Relaxed structures: Zr2TaSe5Te

Sheets with different numbers of (001) layers were taken from layered Zr2TaSe5Te, stacked as in the bulk. Indices refer to the conventional cell of the ordered crystal (Cm). Each sheet stands free in vacuum, and its atoms and in-plane lattice relaxed.

A sheet of Zr2TaSe5Te (Cm), 1 layer, relaxed in r2SCAN+D3(BJ):
9
Lattice="3.7081 0 0 -1.8541 9.6561 0 0 0 16.5309" pbc="T T F"
Te 1.854 5.348 6.485
Se 0 2.051 6.813
Se 0 8.696 6.84
Ta 0 0.008 8.401
Zr 1.854 3.168 8.415
Zr 0 6.486 8.4
Se 1.854 0.978 9.977
Se 0 4.305 9.974
Se 1.854 7.585 9.974

A sheet of Zr2TaSe5Te (Cm), 1 layer, relaxed in rVV10:
9
Lattice="3.7365 0 0 -1.8682 9.7413 0 0 0 16.5309" pbc="T T F"
Te 1.868 5.391 6.453
Se 0 2.078 6.779
Se 0 8.764 6.804
Ta 0 0.013 8.394
Zr 1.868 3.195 8.42
Zr 0 6.545 8.409
Se 1.868 0.989 10.009
Se 0 4.344 10.006
Se 1.868 7.647 10.005

A sheet of Zr2TaSe5Te (Cm), 2 layers, relaxed in r2SCAN+D3(BJ):
18
Lattice="3.7038 0 0 -1.8519 9.6477 0 0 0 22.9203" pbc="T T F"
Te 1.852 5.352 6.483
Se 0 2.035 6.798
Se 0 8.69 6.849
Ta 0 0.01 8.415
Zr 1.852 3.155 8.392
Zr 0 6.483 8.404
Se 1.852 0.988 9.987
Se 0 4.286 9.95
Se 1.852 7.582 9.984
Te 1.852 5.342 12.917
Se 0 2.04 13.183
Se 0 8.662 13.215
Ta 0 -0.001 14.766
Zr 1.852 3.151 14.8
Zr 0 6.472 14.818
Se 1.852 0.961 16.349
Se 0 4.276 16.371
Se 1.852 7.588 16.377

A sheet of Zr2TaSe5Te (Cm), 2 layers, relaxed in rVV10:
18
Lattice="3.737 0 0 -1.8685 9.7413 0 0 0 22.9203" pbc="T T F"
Te 1.869 5.4 6.443
Se 0 2.058 6.755
Se 0 8.766 6.809
Ta 0 0.013 8.407
Zr 1.869 3.181 8.384
Zr -0.001 6.546 8.402
Se 1.868 1.001 10.018
Se 0 4.324 9.971
Se 1.868 7.648 10.01
Te 1.869 5.395 12.9
Se 0 2.071 13.152
Se 0 8.737 13.183
Ta 0 0.007 14.761
Zr 1.869 3.182 14.812
Zr 0 6.538 14.839
Se 1.869 0.974 16.385
Se 0 4.318 16.411
Se 1.869 7.662 16.418
